Relaxed structures: LaLuCo2Si2

In LaLuCo2Si2, a fraction x of the La atoms was replaced by Gd. Every composition used one cell of 12 atoms with 2 of these sites, and the atoms and the lattice relaxed.

LaLuCo2Si2 (Imma), relaxed in PBEsol (doubtful):
{"group": "Imma", "cell": {"a": 5.443, "b": 5.45, "c": 14.284}, "sites": [["Co", "8g", 0.25, 0.002, 0.25], ["La", "4e", 0, 0.25, 0.4207], ["Lu", "4e", 0, 0.25, 0.8965], ["Si", "4e", 0, 0.25, 0.1634], ["Si", "4e", 0, 0.25, 0.6638]]}

LaLuCo2Si2 (Imma), relaxed in HISS:
{"group": "Imma", "cell": {"a": 5.424, "b": 5.438, "c": 15.0}, "sites": [["Co", "8g", 0.25, 0.0006, 0.75], ["La", "4e", 0, 0.25, 0.0863], ["Lu", "4e", 0, 0.25, 0.6095], ["Si", "4e", 0, 0.25, 0.328], ["Si", "4e", 0, 0.25, 0.831]]}

LaGdLu2Co4Si4 (Imm2), spin-polarized, relaxed in r2SCAN:
{"group": "Imm2", "cell": {"a": 5.44, "b": 5.447, "c": 14.438}, "sites": [["Co", "8e", 0.2495, 0.2511, 0.7488], ["Gd", "2a", 0, 0, 0.0906], ["La", "2b", 0, 0.5, 0.9208], ["Lu", "2a", 0, 0, 0.6029], ["Lu", "2b", 0, 0.5, 0.3959], ["Si", "2a", 0, 0, 0.3349], ["Si", "2a", 0, 0, 0.8356], ["Si", "2b", 0, 0.5, 0.1617], ["Si", "2b", 0, 0.5, 0.6622]]}

LaGdLu2Co4Si4 (Imm2), spin-polarized, relaxed in HSE06 (doubtful: it relaxed to a cell whose proportions differ from the given one's by over 8%):
{"group": "Imm2", "cell": {"a": 5.43, "b": 5.438, "c": 14.549}, "sites": [["Co", "8e", 0.2498, 0.2505, 0.7489], ["Gd", "2a", 0, 0, 0.0928], ["La", "2b", 0, 0.5, 0.9178], ["Lu", "2a", 0, 0, 0.6033], ["Lu", "2b", 0, 0.5, 0.3956], ["Si", "2a", 0, 0, 0.3328], ["Si", "2a", 0, 0, 0.8337], ["Si", "2b", 0, 0.5, 0.1634], ["Si", "2b", 0, 0.5, 0.6649]]}

GdLuCo2Si2 (Imma), spin-polarized, relaxed in r2SCAN:
{"group": "Imma", "cell": {"a": 5.472, "b": 5.473, "c": 13.541}, "sites": [["Co", "8g", 0.25, 0.0013, 0.75], ["Gd", "4e", 0, 0.25, 0.9163], ["Lu", "4e", 0, 0.25, 0.4069], ["Si", "4e", 0, 0.25, 0.1581], ["Si", "4e", 0, 0.25, 0.6562]]}

GdLuCo2Si2 (Imma), spin-polarized, relaxed in HSE06:
{"group": "Imma", "cell": {"a": 5.477, "b": 5.479, "c": 13.626}, "sites": [["Co", "8g", 0.25, 0.0005, 0.25], ["Gd", "4e", 0, 0.25, 0.0875], ["Lu", "4e", 0, 0.25, 0.5959], ["Si", "4e", 0, 0.25, 0.3417], ["Si", "4e", 0, 0.25, 0.8411]]}
